Relaxed structures: HfPdSi

The amount of Sc in HfPdSi was varied, by putting it in place of one Hf atom in cells of 24 and 12 atoms. In each cell the atoms and the lattice relaxed.

Sc substituting for Hf in HfPdSi (Pnma), 12.5% Sc, relaxed in PBEsol (VASP):
24
Lattice="-6.5231 3.8489 -0.0005 6.5231 3.8489 0.0005 -0.0005 -3.8489 -7.5351" pbc="T T T"
Pd -2.324 0.962 -7.079
Pd 4.207 0.962 -7.072
Si -4.824 0.962 -6.587
Si 1.707 0.962 -6.606
Hf -0.176 -0.96 -6.183
Hf -0.176 2.884 -6.183
Hf -3.439 2.892 -5.12
Hf 3.084 2.881 -5.119
Si -1.57 0.962 -4.713
Si 4.965 0.962 -4.707
Pd 0.922 0.962 -4.241
Pd 0.947 4.811 -4.219
Pd -0.944 -0.967 -3.293
Pd -0.944 2.891 -3.293
Si -4.963 2.895 -2.839
Si 1.56 2.878 -2.838
Sc -3.077 0.962 -2.415
Hf 3.434 0.962 -2.431
Hf 0.18 0.962 -1.341
Hf 0.177 4.811 -1.346
Si -1.696 2.89 -0.925
Si 4.827 2.883 -0.925
Pd -4.202 2.899 -0.473
Pd 2.321 2.874 -0.473

Sc substituting for Hf in HfPdSi (Pnma), 25% Sc, relaxed in PBEsol (VASP):
12
Lattice="0 -3.8565 0 -6.515 0 -0.0012 -0.0014 0 -7.5468" pbc="T T T"
Pd -2.308 -2.892 -7.09
Si -4.809 -2.892 -6.606
Hf -0.176 -0.964 -6.187
Hf -3.434 -0.964 -5.135
Si -1.559 -2.892 -4.721
Pd -5.573 -2.892 -4.238
Pd -0.956 -0.964 -3.29
Si -4.968 -0.964 -2.852
Sc -3.075 -2.892 -2.424
Hf -6.333 -2.892 -1.348
Si -1.698 -0.964 -0.917
Pd -4.21 -0.964 -0.479
